Crystal record: Ru2PtNi (P2/m)

This crystal was modelled from Fe2PtNi (P2/m; itself made from Ni by substitution) by replacing Fe by Ru.

PBE: plane-wave DFT (Quantum ESPRESSO), gave the structure
MACE-MPA-0: machine-learned potential, relaxed for itself

Computing times, on virtual CPUs of a shared server
Method | k-points | One run
PBE (Quantum ESPRESSO) | 9×14×9 | 2.5 min on 8 CPUs
r2SCAN (VASP) | 9×14×9 | not given
MACE-MPA-0 | n/a | under 1 s on 1 CPU
One run is the wall time to compute the 4-atom cell from scratch, at fixed geometry with those k-points, plus any analysis of its bands, orbitals and charges, which differs between methods.

The density of states is a broadened average over interpolated bands, and can be 20% or more from the value at the Fermi level itself. The properties listed below are for a state with no moment on Ni. The Fermi velocity is from interpolated bands, which at times puts it 10 to 20% too low.

data_Ru2PtNi
_symmetry_space_group_name_H-M 'P2/m'
_symmetry_Int_Tables_number 10
_cell_length_a 4.6
_cell_length_b 2.69
_cell_length_c 4.652
_cell_angle_alpha 90
_cell_angle_beta 108.94
_cell_angle_gamma 90
loop_
_atom_site_label
_atom_site_fract_x
_atom_site_fract_y
_atom_site_fract_z
Ru1 0 0 0
Ru2 0.5 0.5 0
Ni1 0.5 0 0.5
Pt1 0 0.5 0.5

Formation energy (eV/atom): PBE gives 0.114, MACE-MPA-0 gives 0.114
Volume per atom (Å³): PBE gives 13.61, MACE-MPA-0 gives 13.72
Bulk modulus (GPa): MACE-MPA-0 gives 268
Density of states at E_F (states/eV per atom): PBE gives 1.54
Highest phonon at Γ (cm⁻¹): MACE-MPA-0 gives 188
Mean Fermi velocity (10⁵ m/s): PBE gives 3.0

It has no band gap in PBE, and the states at the Fermi level are mainly Ru d and Ni d. Local-orbital PBE in the program SIESTA disagrees on the highest TO phonon at Γ, giving 237 cm⁻¹.

At 0 K, local-orbital PBE in the program SIESTA finds no imaginary vibration at the zone centre. In PBE it is unstable against its elements.